Relaxed structures: Pt5SSe4Te5

In Pt5SSe4Te5, every Pt atom was replaced by Zr, Mo or Hf. Each began in the structure of Pt5SSe4Te5, and the atoms and the lattice relaxed within its symmetry.

Pt5SSe4Te5 (P3m1), relaxed in r2SCAN+rVV10 (VASP):
{"group": "P3m1", "cell": {"a": 3.894, "c": 25.568}, "sites": [["Pt", "1b", "1/3", "2/3", 0.0118], ["Pt", "1b", "1/3", "2/3", 0.2021], ["Pt", "1b", "1/3", "2/3", 0.3887], ["Pt", "1b", "1/3", "2/3", 0.5892], ["Pt", "1b", "1/3", "2/3", 0.8084], ["S", "1a", 0, 0, 0.1596], ["Se", "1a", 0, 0, 0.3407], ["Se", "1c", "2/3", "1/3", 0.2493], ["Se", "1c", "2/3", "1/3", 0.4364], ["Se", "1c", "2/3", "1/3", 0.8582], ["Te", "1a", 0, 0, 0.5328], ["Te", "1a", 0, 0, 0.7539], ["Te", "1a", 0, 0, 0.9559], ["Te", "1c", "2/3", "1/3", 0.0677], ["Te", "1c", "2/3", "1/3", 0.6453]]}

Zr5SSe4Te5 (P3m1), relaxed in rev-vdW-DF2 (VASP):
{"group": "P3m1", "cell": {"a": 3.817, "c": 32.198}, "sites": [["S", "1a", 0, 0, 0.1594], ["Se", "1a", 0, 0, 0.3433], ["Se", "1c", "2/3", "1/3", 0.2514], ["Se", "1c", "2/3", "1/3", 0.4412], ["Se", "1c", "2/3", "1/3", 0.8548], ["Te", "1a", 0, 0, 0.5352], ["Te", "1a", 0, 0, 0.7482], ["Te", "1a", 0, 0, 0.9488], ["Te", "1c", "2/3", "1/3", 0.0649], ["Te", "1c", "2/3", "1/3", 0.6514], ["Zr", "1b", "1/3", "2/3", 0.0069], ["Zr", "1b", "1/3", "2/3", 0.2017], ["Zr", "1b", "1/3", "2/3", 0.3921], ["Zr", "1b", "1/3", "2/3", 0.5933], ["Zr", "1b", "1/3", "2/3", 0.8073]]}

Mo5SSe4Te5 (P3m1), unstable to distortion according to a learned potential, relaxed in rev-vdW-DF2 (VASP):
{"group": "P3m1", "cell": {"a": 3.399, "c": 33.722}, "sites": [["Mo", "1b", "1/3", "2/3", 0.0126], ["Mo", "1b", "1/3", "2/3", 0.2009], ["Mo", "1b", "1/3", "2/3", 0.3871], ["Mo", "1b", "1/3", "2/3", 0.589], ["Mo", "1b", "1/3", "2/3", 0.8115], ["S", "1a", 0, 0, 0.1579], ["Se", "1a", 0, 0, 0.3378], ["Se", "1c", "2/3", "1/3", 0.2507], ["Se", "1c", "2/3", "1/3", 0.4363], ["Se", "1c", "2/3", "1/3", 0.8598], ["Te", "1a", 0, 0, 0.5325], ["Te", "1a", 0, 0, 0.7538], ["Te", "1a", 0, 0, 0.9561], ["Te", "1c", "2/3", "1/3", 0.0688], ["Te", "1c", "2/3", "1/3", 0.6454]]}

Hf5SSe4Te5 (P3m1), relaxed in rev-vdW-DF2 (VASP):
{"group": "P3m1", "cell": {"a": 3.796, "c": 32.31}, "sites": [["Hf", "1b", "1/3", "2/3", 0.007], ["Hf", "1b", "1/3", "2/3", 0.2018], ["Hf", "1b", "1/3", "2/3", 0.392], ["Hf", "1b", "1/3", "2/3", 0.5932], ["Hf", "1b", "1/3", "2/3", 0.8073], ["S", "1a", 0, 0, 0.16], ["Se", "1a", 0, 0, 0.3439], ["Se", "1c", "2/3", "1/3", 0.2506], ["Se", "1c", "2/3", "1/3", 0.4403], ["Se", "1c", "2/3", "1/3", 0.8542], ["Te", "1a", 0, 0, 0.5361], ["Te", "1a", 0, 0, 0.7493], ["Te", "1a", 0, 0, 0.9498], ["Te", "1c", "2/3", "1/3", 0.0641], ["Te", "1c", "2/3", "1/3", 0.6503]]}

Hf5SSe4Te5 (P3m1), held on the lattice of Pt5SSe4Te5, relaxed in r2SCAN+rVV10 (VASP):
{"group": "P3m1", "cell": {"a": 3.894, "c": 25.569}, "sites": [["Hf", "1b", "1/3", "2/3", 0.0108], ["Hf", "1b", "1/3", "2/3", 0.2005], ["Hf", "1b", "1/3", "2/3", 0.3883], ["Hf", "1b", "1/3", "2/3", 0.591], ["Hf", "1b", "1/3", "2/3", 0.8099], ["S", "1a", 0, 0, 0.1585], ["Se", "1a", 0, 0, 0.3368], ["Se", "1c", "2/3", "1/3", 0.254], ["Se", "1c", "2/3", "1/3", 0.4412], ["Se", "1c", "2/3", "1/3", 0.8599], ["Te", "1a", 0, 0, 0.5282], ["Te", "1a", 0, 0, 0.7448], ["Te", "1a", 0, 0, 0.9476], ["Te", "1c", "2/3", "1/3", 0.074], ["Te", "1c", "2/3", "1/3", 0.6546]]}

Hf5SSe4Te5 (P3m1), held on the lattice of Pt5SSe4Te5, relaxed in rev-vdW-DF2 (VASP):
{"group": "P3m1", "cell": {"a": 3.923, "c": 25.091}, "sites": [["Hf", "1b", "1/3", "2/3", 0.0121], ["Hf", "1b", "1/3", "2/3", 0.1989], ["Hf", "1b", "1/3", "2/3", 0.3871], ["Hf", "1b", "1/3", "2/3", 0.5904], ["Hf", "1b", "1/3", "2/3", 0.8111], ["S", "1a", 0, 0, 0.1588], ["Se", "1a", 0, 0, 0.3352], ["Se", "1c", "2/3", "1/3", 0.2535], ["Se", "1c", "2/3", "1/3", 0.4405], ["Se", "1c", "2/3", "1/3", 0.8613], ["Te", "1a", 0, 0, 0.5269], ["Te", "1a", 0, 0, 0.745], ["Te", "1a", 0, 0, 0.9484], ["Te", "1c", "2/3", "1/3", 0.0761], ["Te", "1c", "2/3", "1/3", 0.6548]]}
